Relaxed structures: PdF3

One point defect at a time was put into PdF3: F vacancy; Pd vacancy. The perfect cell has 32 atoms. Its lattice was held, and the atoms relaxed.

PdF3 (R-3c), relaxed in r2SCAN (VASP):
{"group": "R-3c", "cell": {"a": 5.044, "c": 14.224}, "sites": [["F", "18e", 0, 0.3582, 0.75], ["Pd", "6b", 0, 0, 0]]}

PdF3 (R-3c), relaxed in LDA (SIESTA):
{"group": "R-3c", "cell": {"a": 4.772, "c": 14.205}, "sites": [["F", "18e", 0, 0.3298, 0.75], ["Pd", "6b", 0, 0, 0]]}

A neutral F vacancy in PdF3 (R-3c), 32-atom cell, relaxed in r2SCAN (VASP):
{"group": "C2", "cell": {"a": 11.128, "b": 10.088, "c": 7.51, "beta": 97.59}, "sites": [["F", "2a", 0, 0.0707, 0], ["F", "2a", 0, 0.5572, 0], ["F", "2b", 0, 0.9291, 0.5], ["F", "4c", 0.0881, 0.3402, 0.1923], ["F", "4c", 0.0883, 0.6613, 0.6694], ["F", "4c", 0.0896, 0.8395, 0.1792], ["F", "4c", 0.0898, 0.1604, 0.6777], ["F", "4c", 0.1577, 0.4116, 0.8088], ["F", "4c", 0.1602, 0.0894, 0.322], ["F", "4c", 0.1606, 0.5894, 0.3308], ["F", "4c", 0.1608, 0.9107, 0.8197], ["F", "4c", 0.2468, 0.322, 0.5005], ["F", "4c", 0.2498, 0.6806, 0.9989], ["Pd", "4c", 0.0001, 0.9999, 0.7499], ["Pd", "4c", 0.0009, 0.5014, 0.2638], ["Pd", "4c", 0.2496, 0.7494, 0.2504], ["Pd", "4c", 0.25, 0.2501, 0.2521]]}

A neutral F vacancy in PdF3 (R-3c), 32-atom cell, relaxed in PBEsol (Quantum ESPRESSO):
{"group": "C2", "cell": {"a": 11.102, "b": 10.229, "c": 7.548, "beta": 96.38}, "sites": [["F", "2a", 0, 0.0679, 0], ["F", "2a", 0, 0.5517, 0], ["F", "2b", 0, 0.9322, 0.5], ["F", "4c", 0.0892, 0.3416, 0.1969], ["F", "4c", 0.0899, 0.6595, 0.6719], ["F", "4c", 0.0911, 0.8412, 0.1824], ["F", "4c", 0.0912, 0.1589, 0.6811], ["F", "4c", 0.1564, 0.4107, 0.8053], ["F", "4c", 0.1587, 0.5913, 0.3283], ["F", "4c", 0.1588, 0.091, 0.3188], ["F", "4c", 0.1591, 0.9094, 0.8167], ["F", "4c", 0.2467, 0.3192, 0.5004], ["F", "4c", 0.2493, 0.6838, 0.9992], ["Pd", "4c", 0, 0.0001, 0.7499], ["Pd", "4c", 0.0008, 0.502, 0.2627], ["Pd", "4c", 0.2497, 0.7497, 0.2506], ["Pd", "4c", 0.2499, 0.7502, 0.748]]}

A neutral F vacancy in PdF3 (R-3c), 32-atom cell, relaxed in LDA (SIESTA):
{"group": "C2", "cell": {"a": 10.957, "b": 9.544, "c": 7.265, "beta": 100.48}, "sites": [["F", "2a", 0, 0.0852, 0], ["F", "2a", 0, 0.5677, 0], ["F", "2b", 0, 0.9154, 0.5], ["F", "4c", 0.0797, 0.3322, 0.1813], ["F", "4c", 0.0815, 0.8323, 0.1645], ["F", "4c", 0.082, 0.6689, 0.6575], ["F", "4c", 0.0841, 0.1675, 0.663], ["F", "4c", 0.165, 0.4176, 0.8224], ["F", "4c", 0.1663, 0.582, 0.3458], ["F", "4c", 0.1666, 0.0819, 0.3352], ["F", "4c", 0.169, 0.918, 0.8338], ["F", "4c", 0.2476, 0.3356, 0.5007], ["F", "4c", 0.2499, 0.6655, 0.9986], ["Pd", "4c", 0, 0.5003, 0.7325], ["Pd", "4c", 0.001, 0.0002, 0.7503], ["Pd", "4c", 0.248, 0.7483, 0.25], ["Pd", "4c", 0.2491, 0.25, 0.2517]]}

A neutral Pd vacancy in PdF3 (R-3c), 32-atom cell, relaxed in r2SCAN (VASP):
{"group": "R-3", "cell": {"a": 10.088, "c": 14.224}, "sites": [["F", "18f", 0, 0.8208, 0.2495], ["F", "18f", 0.0062, 0.6833, 0.7455], ["F", "18f", 0.0063, 0.8262, 0.9055], ["F", "18f", 0.0166, 0.1673, 0.4172], ["Pd", "3b", 0, 0, 0.5], ["Pd", "9d", 0, 0.5, 0.5], ["Pd", "9e", 0, 0.5, 0]]}

A neutral Pd vacancy in PdF3 (R-3c), 32-atom cell, relaxed in PBEsol (Quantum ESPRESSO):
{"group": "R-3", "cell": {"a": 10.229, "c": 14.102}, "sites": [["F", "18f", 0.0016, 0.8191, 0.248], ["F", "18f", 0.0069, 0.6862, 0.7448], ["F", "18f", 0.0124, 0.8321, 0.9069], ["F", "18f", 0.0185, 0.1672, 0.4174], ["Pd", "3b", 0, 0, 0.5], ["Pd", "9d", 0, 0.5, 0.5], ["Pd", "9e", 0, 0.5, 0]]}

A neutral Pd vacancy in PdF3 (R-3c), 32-atom cell, relaxed in LDA (SIESTA):
{"group": "R-3", "cell": {"a": 9.544, "c": 14.205}, "sites": [["F", "18f", 0.0007, 0.1654, 0.7506], ["F", "18f", 0.001, 0.167, 0.4169], ["F", "18f", 0.0013, 0.1799, 0.0918], ["F", "18f", 0.0014, 0.3309, 0.9189], ["Pd", "3b", 0, 0, 0.5], ["Pd", "9d", 0, 0.5, 0.5], ["Pd", "9e", 0, 0.5, 0]]}
